Relaxed structures: PbSe

Films of PbSe with (110) faces were cut to different thicknesses. Each has the bulk's composition, and bare surfaces. The in-plane lattice was held at the bulk's, and all atoms relaxed.

The (110) surface of PbSe (Fm-3m), 6.5 Å film, relaxed in PBE (VASP):
6
Lattice="6.2175 0 0 0 4.3964 0 0 0 17.3631" pbc="T T F"
Pb 0 0 6.626
Se 3.109 0 6.576
Se 0 2.198 8.682
Pb 3.109 2.198 8.682
Pb 0 0 10.737
Se 3.109 0 10.787

The (110) surface of PbSe (Fm-3m), 8.7 Å film, relaxed in PBE (VASP):
8
Lattice="6.2175 0 0 0 4.3964 0 0 0 19.5446" pbc="T T F"
Pb 0 0 6.539
Se 3.109 0 6.536
Se 0 2.198 8.393
Pb 3.109 2.198 8.411
Pb 0 0 11.134
Se 3.109 0 11.151
Se 0 2.198 13.009
Pb 3.109 2.198 13.006

The (110) surface of PbSe (Fm-3m), 10.9 Å film, relaxed in PBE (VASP):
10
Lattice="6.2175 0 0 0 4.3964 0 0 0 21.7262" pbc="T T F"
Se 3.109 0 6.533
Pb 0 0 6.634
Pb 3.109 2.198 8.537
Se 0 2.198 8.585
Pb 0 0 10.863
Se 3.109 0 10.863
Se 0 2.198 13.141
Pb 3.109 2.198 13.189
Pb 0 0 15.092
Se 3.109 0 15.194

The (110) surface of PbSe (Fm-3m), 13.1 Å film, relaxed in PBE (VASP):
12
Lattice="6.2175 0 0 0 4.3964 0 0 0 23.9077" pbc="T T F"
Se 3.109 0 6.45
Pb 0 0 6.505
Pb 3.109 2.198 8.349
Se 0 2.198 8.378
Pb 0 0 10.997
Se 3.109 0 10.976
Se 0 2.198 12.932
Pb 3.109 2.198 12.911
Se 3.109 0 15.53
Pb 0 0 15.559
Pb 3.109 2.198 17.402
Se 0 2.198 17.458
